Relaxed structures: TiSiO4

Films of TiSiO4 with (010) faces were cut to different thicknesses. Each has the bulk's composition, and bare surfaces. Indices refer to the conventional cell of the ordered crystal (Cmmm). The in-plane lattice was held at the bulk's, and all atoms relaxed.

The (010) surface of TiSiO4 (Cmmm), 6.4 Å film, relaxed in PBE (Quantum ESPRESSO):
12
Lattice="2.8015 0 0 0 6.2832 0 0 0 18.5006" pbc="T T F"
O 1.401 3.142 6.386
Si 0 3.142 7.335
O 0 1.275 7.544
O 0 5.008 7.544
Ti 1.401 0 7.936
O 1.401 3.142 8.753
O 1.401 0 9.748
Ti 1.401 3.142 10.565
O 0 1.866 10.956
O 0 4.417 10.956
Si 0 0 11.166
O 1.401 0 12.115

The (010) surface of TiSiO4 (Cmmm), 9.5 Å film, relaxed in PBE (Quantum ESPRESSO):
18
Lattice="2.8015 0 0 0 6.2832 0 0 0 21.6807" pbc="T T F"
O 1.401 3.142 6.494
O 0 1.253 7.527
Si 0 3.142 7.49
O 0 5.03 7.527
Ti 1.401 0 7.811
O 1.401 3.142 8.837
O 1.401 0 9.686
Si 0 0 10.84
O 0 1.782 10.84
Ti 1.401 3.142 10.84
O 0 4.501 10.84
O 1.401 0 11.994
O 1.401 3.142 12.844
Ti 1.401 0 13.87
O 0 1.253 14.154
Si 0 3.142 14.191
O 0 5.03 14.154
O 1.401 3.142 15.186

The (010) surface of TiSiO4 (Cmmm), 12.7 Å film, relaxed in PBE (Quantum ESPRESSO):
24
Lattice="2.8015 0 0 0 6.2832 0 0 0 24.8608" pbc="T T F"
O 1.401 3.142 6.398
Si 0 3.142 7.369
O 0 1.262 7.506
O 0 5.022 7.506
Ti 1.401 0 7.855
O 1.401 3.142 8.75
O 1.401 0 9.698
Ti 1.401 3.142 10.635
O 0 1.816 10.808
O 0 4.467 10.808
Si 0 0 10.967
O 1.401 0 12.029
O 1.401 3.142 12.832
Si 0 3.142 13.894
O 0 1.326 14.053
O 0 4.957 14.053
Ti 1.401 0 14.226
O 1.401 3.142 15.163
O 1.401 0 16.111
Ti 1.401 3.142 17.006
O 0 1.88 17.355
O 0 4.403 17.355
Si 0 0 17.492
O 1.401 0 18.463

The (010) surface of TiSiO4 (Cmmm), 15.9 Å film, relaxed in PBE (Quantum ESPRESSO):
30
Lattice="2.8015 0 0 0 6.2832 0 0 0 28.0409" pbc="T T F"
O 1.401 3.142 6.454
Si 0 3.142 7.434
O 0 1.258 7.523
O 0 5.025 7.523
Ti 1.401 0 7.84
O 1.401 3.142 8.802
O 1.401 0 9.694
Ti 1.401 3.142 10.735
O 0 1.802 10.824
O 0 4.481 10.824
Si 0 0 10.911
O 1.401 0 12.005
O 1.401 3.142 12.854
Ti 1.401 0 14.02
O 0 1.301 14.02
Si 0 3.142 14.02
O 0 4.982 14.02
O 1.401 3.142 15.187
O 1.401 0 16.036
Si 0 0 17.13
O 0 1.802 17.217
O 0 4.481 17.217
Ti 1.401 3.142 17.306
O 1.401 0 18.347
O 1.401 3.142 19.238
Ti 1.401 0 20.201
O 0 1.258 20.518
O 0 5.025 20.518
Si 0 3.142 20.607
O 1.401 3.142 21.587
